Relaxed structures: Yb2FeS4

In Yb2FeS4, one Fe atom in 4 was replaced by Al, Co or Ag. All runs used one cell of 28 atoms, in which the atoms and the lattice relaxed.

Yb2FeS4 (I41/amd), spin-polarized, relaxed in PBEsol (doubtful):
{"group": "I4_1/amd", "origin": 2, "cell": {"a": 7.548, "c": 10.67}, "sites": [["Fe", "4a", 0, 0.25, 0.875], ["S", "16h", 0, 0.0047, 0.7525], ["Yb", "8d", 0, 0, 0.5]]}

Yb2FeS4 (I41/amd), spin-polarized, relaxed in r2SCAN:
{"group": "I4_1/amd", "origin": 2, "cell": {"a": 7.669, "c": 10.84}, "sites": [["Fe", "4a", 0, 0.25, 0.875], ["S", "16h", 0, 0.0036, 0.7519], ["Yb", "8d", 0, 0, 0.5]]}

Al substituting for Fe in Yb2FeS4 (I41/amd), 1 in 4, spin-polarized, relaxed in PBEsol:
{"group": "P-4m2", "cell": {"a": 7.558, "c": 10.688}, "sites": [["Al", "1a", 0, 0, 0], ["Fe", "1c", 0.5, 0.5, 0.5], ["Fe", "2g", 0, 0.5, 0.7501], ["S", "4j", 0, 0.2469, 0.1235], ["S", "4j", 0, 0.2544, 0.6279], ["S", "4k", 0.2444, 0.5, 0.8728], ["S", "4k", 0.2546, 0.5, 0.3772], ["Yb", "4j", 0, 0.2498, 0.3759], ["Yb", "4k", 0.2518, 0.5, 0.1249]]}

Co substituting for Fe in Yb2FeS4 (I41/amd), 1 in 4, spin-polarized, relaxed in PBEsol:
{"group": "P-4m2", "cell": {"a": 7.53, "c": 10.647}, "sites": [["Co", "1a", 0, 0, 0], ["Fe", "1c", 0.5, 0.5, 0.5], ["Fe", "2g", 0, 0.5, 0.75], ["S", "4j", 0, 0.2435, 0.1214], ["S", "4j", 0, 0.2552, 0.6266], ["S", "4k", 0.2458, 0.5, 0.8718], ["S", "4k", 0.255, 0.5, 0.3771], ["Yb", "4j", 0, 0.2495, 0.3735], ["Yb", "4k", 0.2482, 0.5, 0.1242]]}

Ag substituting for Fe in Yb2FeS4 (I41/amd), 1 in 4, spin-polarized, relaxed in PBEsol (doubtful):
{"group": "P-4m2", "cell": {"a": 7.578, "c": 10.748}, "sites": [["Ag", "1a", 0, 0, 0], ["Fe", "1c", 0.5, 0.5, 0.5], ["Fe", "2g", 0, 0.5, 0.7516], ["S", "4j", 0, 0.2541, 0.6293], ["S", "4j", 0, 0.2622, 0.1356], ["S", "4k", 0.2429, 0.5, 0.8741], ["S", "4k", 0.2566, 0.5, 0.3803], ["Yb", "4j", 0, 0.2519, 0.3778], ["Yb", "4k", 0.2497, 0.5, 0.1279]]}
